Computed properties of Mg2CdSc3Ta3 (Fmm2)

Mg2CdSc3Ta3 was modelled from MgScZr (I4mm) by replacing Zr by Ta, then replacing 33.3% of the Mg by Cd in an ordered pattern.

Method
The geometry is from PBEsol (VASP, 450 eV cutoff) under symmetry constraints. Single-point runs followed with r2SCAN (VASP). Values from the machine-learned potential PET-OMat-S follow a separate relaxation.

Computing times, on virtual CPUs of a shared Intel Xeon server
Method | k-points | One run
PBEsol (VASP) | 12×12×12 | 4.4 min on 12 CPUs
r2SCAN (VASP) | 12×12×12 | 11 min on 8 CPUs
v2-sregTM (VASP) | 12×12×12 | 10 min on 8 CPUs
PET-OMat-S | n/a | under 1 s on 1 CPU
One run is the wall time to compute the 9-atom cell from scratch, at fixed geometry with those k-points, plus any analysis of its bands, orbitals and charges, which differs between methods.

The density of states is a broadened average over interpolated bands, and can be 20% or more from the value at the Fermi level itself. The k-mesh alone can make changes of about 3% in the density of states, so its trend here is hardly resolved. A review of the runs doubts the density of states, as the average over energy may be far from the value at the Fermi level itself, and can even change the other way.

Structure
The crystal is orthorhombic (Fmm2). Its primitive cell in POSCAR format:
Mg2CdSc3Ta3
1.0
2.8856 -2.8856 0
5.8108 2.9252 0
1.4428 -1.4428 7.1263
Cd Mg Sc Ta
1 2 3 3
Direct
0.3424 0.6667 0.6485
0.681 0.9933 0.6447
0.0076 0.34 0.6447
0.9951 0.9993 0.0104
0.3278 0.334 0.0104
0.6622 0.6667 0.0088
0.0093 0.6667 0.3148
0.343 0.0005 0.3136
0.6768 0.3329 0.3136

Properties
Property | Method and value
Formation energy (eV/atom) | PBEsol gives 0.070, PET-OMat-S gives 0.070
Volume per atom (Å³) | PBEsol gives 19.96, PET-OMat-S gives 20.71
Bulk modulus (GPa) | PET-OMat-S gives 74
Density of states within 0.4 eV of E_F (states/eV per atom) | PBEsol gives 0.69, r2SCAN gives 0.60

It has no band gap in PBEsol, and the states at the Fermi level are mainly Ta d and Sc d.

Stability
At 0 K, PET-OMat-S finds no imaginary vibration in a supercell of 36 atoms. In PBEsol it is unstable against its elements.